ScVAs3I3 (Pm)

The starting structure is that of ZrS3 (P2_1/m), with S replaced by equal parts of As and I and Zr replaced by equal parts of Sc and V in one ordered arrangement.

Structure relaxed by PBE+D3(BJ) in the program VASP.

Computing times, on virtual CPUs of a shared server
Method | k-points | One run
PBE+D3(BJ) (VASP) | 7×10×4 | 3.6 min on 8 CPUs
One run is the wall time to compute the 8-atom cell from scratch, at fixed geometry with those k-points, plus any analysis of its bands, orbitals and charges, which differs between methods.

A machine-learned potential finds that this structure, once disturbed, distorts and gains at least 19 meV per atom. The density of states is a broadened average over interpolated bands, and can be 20% or more from the value at the Fermi level itself. The formation energy's elemental references include the I2 molecule. The spins were started parallel, and another order may lie lower.

Property | PBE+D3(BJ)
Formation energy (eV/atom) | −0.491
Spin moment per atom (μB) | 0.28
Volume per atom (Å³) | 27.71
Density of states at E_F (states/eV per atom) | 0.47

It has no band gap in PBE+D3(BJ), and the states at the Fermi level are mainly V d.

data_ScVAs3I3
_symmetry_space_group_name_H-M 'Pm'
_symmetry_Int_Tables_number 6
_cell_length_a 5.606
_cell_length_b 3.732
_cell_length_c 10.927
_cell_angle_alpha 90
_cell_angle_beta 104.15
_cell_angle_gamma 90
loop_
_atom_site_label
_atom_site_fract_x
_atom_site_fract_y
_atom_site_fract_z
Sc1 0.7422 0 0.3752
V1 0.2536 0.5 0.5424
As1 0.0155 0.5 0.1944
As2 0.2351 0 0.3761
As3 0.5908 0.5 0.1965
I1 0.0025 0 0.9908
I2 0.7936 0.5 0.5901
I3 0.3668 0 0.7346